Relaxed structures: Sr2HfZrO6

In Sr2HfZrO6 at 10 GPa, every Sr atom was replaced by Ca, Ge or Cd. Each began in the structure of Sr2HfZrO6, and the atoms and the lattice relaxed at 10 GPa within its symmetry.

Ca2HfZrO6 (P4/mmm), at 10 GPa, relaxed in PBEsol (Quantum ESPRESSO):
{"group": "P4/mmm", "cell": {"a": 5.667, "c": 4.007}, "sites": [["Ca", "2f", 0, 0.5, 0], ["Hf", "1b", 0, 0, 0.5], ["O", "1a", 0, 0, 0], ["O", "1c", 0.5, 0.5, 0], ["O", "4k", 0.249, 0.249, 0.5], ["Zr", "1d", 0.5, 0.5, 0.5]]}

Ge2HfZrO6 (P4/mmm), at 10 GPa, relaxed in PBEsol (Quantum ESPRESSO):
{"group": "P4/mmm", "cell": {"a": 5.658, "c": 4.001}, "sites": [["Ge", "2f", 0, 0.5, 0], ["Hf", "1b", 0, 0, 0.5], ["O", "1a", 0, 0, 0], ["O", "1c", 0.5, 0.5, 0], ["O", "4k", 0.2489, 0.2489, 0.5], ["Zr", "1d", 0.5, 0.5, 0.5]]}

Cd2HfZrO6 (P4/mmm), at 10 GPa, relaxed in PBEsol (Quantum ESPRESSO):
{"group": "P4/mmm", "cell": {"a": 5.658, "c": 4.001}, "sites": [["Cd", "2f", 0, 0.5, 0], ["Hf", "1b", 0, 0, 0.5], ["O", "1a", 0, 0, 0], ["O", "1c", 0.5, 0.5, 0], ["O", "4k", 0.2489, 0.2489, 0.5], ["Zr", "1d", 0.5, 0.5, 0.5]]}
